Relaxed structures: YbCuSb

Films of YbCuSb with (11-20) faces were cut to different thicknesses. Each has the bulk's composition, and bare surfaces. The in-plane lattice was held at the bulk's, and all atoms relaxed.

YbCuSb (P63mc), relaxed in PBEsol:
{"group": "P6_3mc", "cell": {"a": 4.456, "c": 7.22}, "sites": [["Cu", "2b", "1/3", "2/3", 0.2796], ["Sb", "2b", "1/3", "2/3", 0.7028], ["Yb", "2a", 0, 0, 0.4709]]}

The (11-20) surface of YbCuSb (P63mc), 4.5 Å film, relaxed in PBEsol:
12
Lattice="7.2216 0 0 0 7.7174 0 0 0 15.2333" pbc="T T F"
Yb 3.73 3.852 6.239
Sb 1.524 1.446 6.335
Sb 5.92 6.276 6.335
Cu 6.192 1.187 6.768
Cu 1.25 6.537 6.771
Yb 0.112 3.862 7.468
Yb 3.722 0.003 7.766
Cu 2.581 2.678 8.465
Cu 4.861 5.045 8.462
Sb 5.135 2.418 8.899
Sb 2.309 5.306 8.898
Yb 0.119 0.012 8.995

The (11-20) surface of YbCuSb (P63mc), 6.7 Å film, relaxed in PBEsol:
18
Lattice="7.2216 0 0 0 7.7174 0 0 0 17.4625" pbc="T T F"
Sb 2.303 1.267 6.346
Sb 5.914 6.457 6.346
Cu 4.925 1.164 6.643
Yb 0.151 3.582 6.556
Yb 3.762 4.143 6.556
Cu 1.315 6.561 6.643
Yb 0.134 0.367 8.731
Cu 2.427 2.433 8.731
Sb 5.354 2.677 8.731
Sb 1.743 5.047 8.731
Cu 6.038 5.292 8.731
Yb 3.745 7.357 8.731
Cu 4.926 1.164 10.819
Cu 1.315 6.561 10.819
Yb 0.151 3.582 10.906
Yb 3.762 4.143 10.906
Sb 2.303 1.267 11.117
Sb 5.914 6.457 11.117

The (11-20) surface of YbCuSb (P63mc), 8.9 Å film, relaxed in PBEsol:
24
Lattice="7.2216 0 0 0 7.7174 0 0 0 19.6917" pbc="T T F"
Sb 2.258 1.307 6.399
Sb 5.869 6.419 6.4
Cu 4.935 1.122 6.633
Yb 0.254 3.793 6.564
Yb 3.863 3.934 6.562
Cu 1.33 6.602 6.631
Cu 1.764 2.538 8.712
Sb 5.73 2.572 8.685
Sb 2.122 5.155 8.686
Cu 5.369 5.189 8.712
Yb 0.174 0.048 8.788
Yb 3.785 7.68 8.79
Yb 3.785 3.82 10.903
Yb 0.174 3.906 10.902
Sb 2.12 1.296 11.007
Cu 5.375 1.33 10.98
Cu 1.759 6.397 10.98
Sb 5.733 6.43 11.006
Yb 3.864 0.075 13.128
Cu 1.324 2.746 13.059
Cu 4.941 4.984 13.06
Yb 0.252 7.651 13.13
Sb 5.869 2.561 13.293
Sb 2.258 5.167 13.292
